Relaxed structures: SnGeSeTe

One point defect at a time was put into SnGeSeTe: Te-on-Sn antisite; Te vacancy. The perfect cell has 32 atoms. Its lattice was held, and the atoms relaxed.

A neutral Te-on-Sn antisite in SnGeSeTe (Pm), 32-atom cell, relaxed in PBEsol (our DFT code):
32
Lattice="-8.1794 0 -6.4178 0.2017 8.3854 -6.1463 0.2017 -8.3854 -6.1463" pbc="T T T"
Ge -7.711 -0.016 -18.494
Se -7.821 -0.042 -15.905
Te -5.789 -2.1 -12.626
Te -5.795 2.096 -12.454
Ge -7.897 0 -12.361
Ge -7.897 4.192 -12.361
Ge -7.913 -4.177 -12.348
Ge -3.692 -4.178 -12.211
Ge -3.707 0 -12.225
Ge -3.707 4.192 -12.225
Se -8.022 -4.151 -9.759
Se -7.983 -0.003 -9.79
Se -7.983 4.196 -9.79
Se -3.785 -0.004 -9.654
Se -3.785 4.197 -9.654
Se -3.75 -4.153 -9.62
Sn -5.893 -2.087 -9.501
Sn -5.893 6.28 -9.501
Te -5.896 -6.289 -9.433
Sn -1.702 -2.097 -9.386
Sn -5.894 2.096 -9.444
Sn -1.712 2.096 -9.365
Te -5.991 -2.093 -6.48
Te -1.799 -2.096 -6.383
Te -5.994 2.096 -6.391
Te -1.799 6.289 -6.383
Te -1.797 -6.289 -6.344
Te -1.804 2.096 -6.344
Ge -3.894 -0.014 -6.065
Se -3.952 -0.04 -3.474
Sn -1.903 -2.096 -3.239
Sn -1.894 2.096 -3.218

A neutral Te vacancy in SnGeSeTe (Pm), 32-atom cell, relaxed in PBEsol (our DFT code):
31
Lattice="-8.1794 0 -6.4178 0.2017 8.3854 -6.1463 0.2017 -8.3854 -6.1463" pbc="T T T"
Ge -7.669 0.04 -18.481
Se -7.793 -0.003 -15.924
Te -5.802 -2.089 -12.6
Ge -7.87 -4.232 -12.335
Ge -3.591 -0.126 -12.271
Ge -3.761 -4.084 -12.19
Ge -7.626 0.549 -12.164
Ge -7.626 3.644 -12.164
Sn -6.06 2.096 -9.886
Se -7.994 -4.19 -9.778
Se -8.025 0.041 -9.7
Se -3.78 -0.027 -9.692
Se -8.025 4.152 -9.7
Se -3.78 4.22 -9.692
Se -3.812 -4.151 -9.62
Sn -5.964 -6.289 -9.516
Sn -5.941 -2.062 -9.489
Sn -5.941 6.255 -9.489
Sn -1.783 -2.081 -9.407
Sn -1.746 2.096 -9.377
Te -6.004 -2.103 -6.454
Te -1.773 -6.289 -6.322
Te -1.807 -2.126 -6.342
Te -5.971 2.096 -6.331
Te -1.754 2.096 -6.3
Te -1.807 6.319 -6.342
Ge -3.793 -4.067 -6.125
Ge -3.963 -0.108 -6.044
Se -4.014 -0.042 -3.473
Sn -1.985 -2.112 -3.26
Sn -2.009 2.096 -3.186

A neutral Te vacancy in SnGeSeTe (Pm), 32-atom cell, relaxed in optB88-vdW (CP2K):
31
Lattice="-8.4463 0 -6.6352 0.2201 8.6677 -6.3695 0.2201 -8.6677 -6.3695" pbc="T T T"
Ge -7.895 0.038 -19.105
Se -7.998 0.012 -16.503
Te -5.948 -2.192 -13.072
Ge -8.115 -4.372 -12.736
Ge -3.68 -0.124 -12.671
Ge -3.872 -4.22 -12.614
Ge -7.865 0.547 -12.619
Ge -7.865 3.787 -12.619
Sn -6.288 2.167 -10.248
Se -8.218 -4.346 -10.134
Se -8.245 0.078 -10.098
Se -8.245 4.256 -10.098
Se -3.909 -4.27 -9.995
Se -3.842 -0.057 -10.034
Se -3.842 4.391 -10.034
Sn -6.209 -6.501 -9.863
Sn -6.168 -2.114 -9.779
Sn -6.168 6.447 -9.779
Sn -1.879 -2.171 -9.707
Sn -1.816 2.167 -9.678
Sn -1.899 -6.501 -9.64
Te -6.168 -2.142 -6.702
Te -1.825 -6.501 -6.571
Te -1.875 -2.236 -6.578
Te -1.875 6.57 -6.578
Te -6.145 2.167 -6.518
Te -1.739 2.167 -6.546
Ge -3.9 -4.21 -6.302
Ge -4.092 -0.114 -6.244
Se -4.129 -0.064 -3.626
Sn -2.099 -2.162 -3.337
